Monoclinic Y3ScGeBiS2 from first principles

This crystal was derived from Sc4GeBiTe2 (P2/m) by replacing 75% of the Sc by Y in an ordered pattern, then replacing Te by S.

Structure relaxed by r2SCAN in our DFT code. Relaxed separately: the hybrid HSE06 (our DFT code), PBEsol (our DFT code) and the machine-learned potential PET-OMat-S.

Computing times, on virtual CPUs of a shared AMD EPYC server
Method | k-points | One run
r2SCAN (our DFT code) | 6×9×6 | 2.2 min on 1 CPU
r2SCAN (VASP) | 6×9×6 | not given
PBEsol (our DFT code) | 6×9×6 | 98 s on 1 CPU
MS-PBEl (VASP) | 6×9×6 | not given
r2SCAN+SOC (our DFT code) | 6×9×6 | 3 min on 2 CPUs
HSE03 (our DFT code) | 5×7×5 | 76 s on 4 CPUs
HSE06 (our DFT code) | 5×7×5 | 75 s on 4 CPUs
PET-OMat-S | n/a | under 1 s on 1 CPU
One run is the wall time to compute the 8-atom cell from scratch, at fixed geometry with those k-points, plus any analysis of its bands, orbitals and charges, which differs between methods.

The formation energy's elemental references include the S8 molecule. HSE06 tends to make a metal's bands too wide and its moments too large, so a GGA is often nearer to measurement. The density of states is a broadened average over interpolated bands, and can be 20% or more from the value at the Fermi level itself.

Property | r2SCAN | HSE06 | PBEsol | PET-OMat-S
Formation energy (eV/atom) | −1.605 | −1.553 | −1.449 | −1.362
Volume per atom (Å³) | 24.05 | 23.85 | 23.04 | 24.08
Bulk modulus (GPa) | n/a | n/a | n/a | 67
Density of states at E_F (states/eV per atom) | 0.27 | 0.24 | 0.32 | n/a
Highest phonon at Γ (cm⁻¹) | n/a | 279 | n/a | 268

It has no band gap in r2SCAN, and the states at the Fermi level are mainly Y d and Sc d. It has none in HSE03 or HSE06 either.

At 0 K, HSE06 finds no imaginary vibration at the zone centre.

{"space_group": "Pm (No. 6)", "abc_angstrom": [7.005, 4.09, 7.098], "angles": [90, 108.91, 90], "sites": [["Y", "1a", 0.2699, 0, 0.7639], ["Y", "1a", 0.7331, 0, 0.2289], ["Y", "1b", 0.249, 0.5, 0.2378], ["Sc", "1b", 0.7561, 0.5, 0.7738], ["Ge", "1a", 0.9926, 0, 0.9908], ["S", "1b", 0.5041, 0.5, 0.9941], ["S", "1a", 0.5043, 0, 0.5041], ["Bi", "1b", 0.9909, 0.5, 0.5066]]}